Relaxed structures: YGe

Films of YGe were cut with (001), (010), (100) or (110) faces. Each has the bulk's composition, and bare surfaces. The in-plane lattice was held at the bulk's, and all atoms relaxed.

The (001) surface of YGe (Cmcm), 11.9 Å film, relaxed in PBE (GPAW):
12
Lattice="5.7895 0.0036 0 -1.5889 3.9805 0 0 0 22.9064" pbc="T T F"
Ge 4.389 1.752 6.37
Y 1.381 0.551 6.493
Ge 0.032 2.32 8.437
Y 2.834 3.439 8.418
Y 1.384 0.553 10.458
Ge 4.124 1.646 10.464
Ge 0.076 2.338 12.442
Y 2.816 3.432 12.448
Y 1.367 0.545 14.488
Ge 4.169 1.664 14.469
Y 2.82 3.433 16.413
Ge -0.188 2.232 16.536

The (010) surface of YGe (Cmcm), 10.8 Å film, relaxed in PBE (GPAW):
8
Lattice="3.9667 0 0 0 4.2859 0 0 0 21.3522" pbc="T T F"
Y 2.975 2.143 6.599
Ge 0.992 0 6.999
Ge 2.975 0 8.903
Y 0.992 2.143 9.466
Y 2.975 0 11.886
Ge 0.992 2.143 12.449
Ge 2.975 2.143 14.353
Y 0.992 0 14.753

The (100) surface of YGe (Cmcm), 8.6 Å film, relaxed in PBE (GPAW):
16
Lattice="10.7566 0 0 0 3.9667 0 0 0 19.4391" pbc="T T F"
Y 6.91 0.992 6.496
Ge 9.944 0.992 6.492
Ge 0.813 2.975 6.492
Y 3.846 2.975 6.496
Ge 4.454 0.992 8.571
Ge 6.302 2.975 8.571
Y 1.473 0.992 8.693
Y 9.284 2.975 8.693
Y 6.851 0.992 10.746
Y 3.905 2.975 10.746
Ge 9.833 0.992 10.868
Ge 0.924 2.975 10.868
Y 1.532 0.992 12.943
Ge 4.565 0.992 12.947
Ge 6.191 2.975 12.947
Y 9.225 2.975 12.943

The (110) surface of YGe (Cmcm), 12.0 Å film, relaxed in PBE (GPAW):
12
Lattice="3.9667 0 0 0 5.7895 0 0 0 23.8575" pbc="T T F"
Y 0.992 4.417 6.728
Ge 0.992 1.53 7.382
Ge 2.975 5.758 8.327
Y 2.975 2.988 9.372
Y 0.992 0.212 10.48
Ge 0.992 3.227 11.583
Ge 2.975 1.547 12.274
Y 2.975 4.562 13.377
Y 0.992 1.786 14.486
Ge 0.992 4.805 15.531
Ge 2.975 3.244 16.476
Y 2.975 0.357 17.13
